Nd2MnReGa2 (P-4m2)

Nd2MnReGa2 was modelled from NdMnGe (P4/nmm) by making a 1 + 1 superlattice of Mn and Re (100) planes, then replacing Ge by Ga.

Method
VASP relaxed the cell in PBEsol, with PBE PAW potentials (Mn_pv, Ga_d, Nd, Re), a 500 eV cutoff, Gaussian smearing of 0.1 eV. That geometry also served for r2SCAN (VASP). A copy was also relaxed with the machine-learned potential PET-OMat-S.

Computing times, on virtual CPUs of a shared Intel Xeon server
Method | k-points | One run
PBEsol (VASP) | 10×10×6 | not given
r2SCAN (VASP) | 10×10×6 | not given
PET-OMat-S | n/a | under 1 s on 1 CPU
PBEsol+DMFT (w2dynamics) | 8×8×6 | 6.7 min on 8 CPUs
One run is the wall time to compute the 6-atom cell from scratch, at fixed geometry with those k-points, plus any analysis of its bands, orbitals and charges, which differs between methods. DMFT's k-points and times are for primitive cells, which can have fewer atoms, and one run covers its bands and all the iterations of its loop.

A machine-learned potential finds that this structure, once disturbed, distorts and gains at least 19 meV per atom. The formation energy's elemental references include antiferromagnetic fcc Mn. PBEsol: Without U the 4f levels lie too near the Fermi level. r2SCAN: Without U the 4f levels lie too near the Fermi level. The density of states is a broadened average over interpolated bands, and can be 20% or more from the value at the Fermi level itself. The spins were started parallel, and another order may lie lower.

Structure
Tetragonal, P-4m2 (No. 115), with a = 4.249 Å, c = 6.864 Å
Re 1a (0, 0, 0)
Mn 1b (1/2, 1/2, 0)
Ga 2g (1/2, 0, 0.205)
Nd 2g (0, 1/2, 0.312)

Properties
Property | PBEsol | PET-OMat-S | r2SCAN
Formation energy (eV/atom) | −0.136 | −0.215 | n/a
Spin moment per atom (μB) | 1.55 | n/a | 1.69
Volume per atom (Å³) | 20.65 | 21.89 | n/a
Bulk modulus (GPa) | n/a | 69 | n/a
Density of states at E_F (states/eV per atom) | 2.22 | n/a | 1.86

It has no band gap in PBEsol, and the states at the Fermi level are mainly Nd f. Dynamical mean-field theory (PBEsol+DMFT in w2dynamics; U = 6 eV and J = 0.76 eV on Mn d; no 4f states) describes the paramagnet at 600 K. Such results depend on U and J. The paramagnet is a bad metal, in which d electrons of Mn scatter too strongly to form quasiparticles, so it has no mass enhancement. It has unscreened d moments of up to 3.1 μB.

Stability
At 0 K, PET-OMat-S finds it unstable, with imaginary vibration in a supercell of 24 atoms (down to 34i cm⁻¹).